Monoclinic PbCoF5 from first principles

The starting structure is that of CaCuF5 (P21/c), with Cu replaced by Co, and Ca replaced by Pb.

VASP relaxed the atoms and the lattice in PBE+U, with PBE PAW potentials (F, Co, Pb_d), a 520 eV cutoff, Gaussian smearing of 0.05 eV, U = 3.32 eV on Co d and 4×2×3 k-points along the computed cell's own vectors. r2SCAN was run once at that geometry, with no U, from the same starting spins. The spins are collinear and spin–orbit coupling is left out, so no moment has an orbital part. An atom's moment is the part within a sphere round it, so the atoms' moments needn't add up to the cell's. In a test, such moments on V to Ni lay typically 0.2 to 0.4 μB from measured ordered moments. In a test, a search of spin orders like the one below ended with antiparallel spins for three in four known antiferromagnets, and with parallel ones for seven in eight ferromagnets.

Computing times, on virtual CPUs of a shared Intel Xeon server
Method | k-points | Work | Runs | Total CPU time
PBE+U (VASP) | 4×2×3 | 1 cell of 28 atoms, relaxed | 17 | 22 h
r2SCAN (VASP) | 4×2×3 | 1 cell of 28 atoms, fixed geometry | 1 | 3.4 h
A total includes any relaxation, mostly from another method's geometry, and further runs for band edges, spin states, other properties or references, whose cells and meshes can differ.

The PBE+U formation energy is against the pure elements, each relaxed by the same method but with no U on Co. It includes the fitted corrections of Wang et al. (2021) that the Materials Project uses: −0.462 eV for each F and −1.638 eV for each Co. In a test on known compounds, such values lay typically 0.05 eV per atom from measured enthalpies, and over 0.18 in one case of ten. It doesn't show whether the crystal is stable against other compounds.

Property | Method and value
Net spin moment of the 28-atom cell | PBE+U gives 0.00 μB, r2SCAN gives 0.00 μB
Formation energy | PBE+U gives −2.433 eV/atom
Volume | PBE+U gives 16.31 Å³ per atom

In PBE+U the state given has antiparallel spins that cancel, and a gap at the computed k-points. Its spins started with sizes of 4 μB on Co. The crystal was first relaxed from a start with parallel spins, and two other patterns of signs were then tried at that geometry. The lower lay 37 meV per atom of Co below the first state, so it was relaxed in its turn and is the one given. The first had parallel spins, with a net moment of 16.00 μB for this cell. An order that wasn't tried may lie lower. The same was done from low starting moments on Co, which ended 106 meV per atom higher, with no moment on Co. The relaxation kept the symmetry of the atoms and their starting spins. Any distortions of under 0.02 Å were then averaged out.

The crystal is monoclinic (P21/c). Its 28-atom cell in extended XYZ format, in Å:
28
Lattice="5.6828 0 -0.0066 0 10.7549 0 -2.6463 0 7.4764" pbc="T T T"
F 1.055 9.222 3.316
F 3.304 3.844 0.415
F 1.981 1.533 4.154
F -0.268 6.91 7.054
F 0.684 6.567 3.663
F 3.676 1.19 0.068
F 2.353 4.188 3.806
F -0.639 9.565 7.402
F 0.037 4.266 1.381
F 4.323 9.644 2.35
F 3 6.488 6.088
F -1.287 1.111 5.12
F 0.513 1.614 0.984
F 3.846 6.992 2.747
F 2.523 9.141 6.486
F -0.81 3.763 4.722
F 0.376 7.618 1.193
F 3.983 2.24 2.539
F 2.66 3.137 6.277
F -0.947 8.514 4.931
Co -0.429 8.092 3.002
Co 4.789 2.714 0.73
Co 3.465 2.663 4.468
Co -1.752 8.041 6.74
Pb 2.418 0.186 1.922
Pb 1.941 5.563 1.809
Pb 0.618 10.569 5.548
Pb 1.095 5.192 5.66

Spin moments in μB, in the same order of atoms:
PBE+U: 0.12 0.12 −0.12 −0.12 0.06 0.06 −0.06 −0.06 0.10 0.10 −0.10 −0.10 0.20 0.20 −0.20 −0.20 0.00 0.00 0.00 0.00 3.24 3.24 −3.24 −3.24 0.01 0.01 −0.01 −0.01
r2SCAN: 0.13 0.13 −0.13 −0.13 0.07 0.07 −0.07 −0.07 0.10 0.10 −0.10 −0.10 0.22 0.22 −0.22 −0.22 0.00 0.00 0.00 0.00 3.20 3.20 −3.20 −3.20 0.01 0.01 −0.01 −0.01